Crystal record: BaPbRuGe2 (I4mm)

This crystal was derived from BaSnRhGe2 (I4mm) by replacing Sn by Pb, then replacing Rh by Ru.

Our DFT code relaxed the cell in r2SCAN, with our DFT code's soft PAW datasets, plane waves to 500 eV, Gaussian smearing of 0.1 eV. A copy was also relaxed with the hybrid HSE06 (our DFT code), PBEsol (our DFT code) and the machine-learned potential SevenNet-l3i5.

Computing times, on virtual CPUs of a shared Intel Xeon server
Method | k-points | One run
r2SCAN (our DFT code) | 8×8×8 | 2 min on 1 CPU
r2SCAN (GPAW) | 8×8×8 | not given
PBEsol (our DFT code) | 8×8×8 | 54 s on 1 CPU
r2SCAN+rVV10 (our DFT code) | 8×8×8 | 73 s on 1 CPU
HSE06 (our DFT code) | 7×7×7 | 1.9 min on 4 CPUs
SevenNet-l3i5 | n/a | under 1 s on 1 CPU
PBEsol+DMFT (w2dynamics) | 8×8×8 | not given
One run is the wall time to compute the 5-atom cell from scratch, at fixed geometry with those k-points, plus any analysis of its bands, orbitals and charges, which differs between methods. DMFT's k-points and times are for primitive cells, which can have fewer atoms, and one run covers its bands and all the iterations of its loop.

HSE06 tends to make a metal's bands too wide and its moments too large, so a GGA is often nearer to measurement. The density of states is a broadened average over interpolated bands, and can be 20% or more from the value at the Fermi level itself.

The crystal is tetragonal (I4mm). Its primitive cell in fractional coordinates:
a, b, c = 4.74, 4.74, 6.287 Å; α, β, γ = 112.15°, 112.15°, 90°
Ge 0.2635 0.7635 0.527
Ge 0.7635 0.2635 0.527
Ru 0.338 0.338 0.6761
Pb 0.59 0.59 0.18
Ba 0.9996 0.9996 0.9993

Property | r2SCAN | HSE06 | PBEsol | SevenNet-l3i5
Formation energy (eV/atom) | −0.315 | −0.306 | −0.307 | −0.304
Volume per atom (Å³) | 23.90 | 23.62 | 23.23 | 24.71
Bulk modulus (GPa) | n/a | 78 | 80 | 68
Density of states at E_F (states/eV per atom) | 0.64 | 0.54 | 0.65 | n/a
Shear modulus (GPa) | n/a | n/a | 30 | 17
Debye temperature from elasticity (K) | n/a | n/a | 222 | 170
Highest phonon at Γ (cm⁻¹) | n/a | 225 | 233 | 221

It has no band gap in r2SCAN. It has none in HSE06 either. VdW-DF2 in the program VASP disagrees on the volume per atom, giving 27.19 Å³. Dynamical mean-field theory (PBEsol+DMFT in w2dynamics; U = 4.7 eV and J = 0.62 eV on Ru d) describes the paramagnet at 600 K. Such results depend on U and J. The paramagnet is a Fermi liquid. It has a mass enhancement of 1.1 and no large unscreened d moment.

At 0 K, PBEsol finds no imaginary vibration at the zone centre.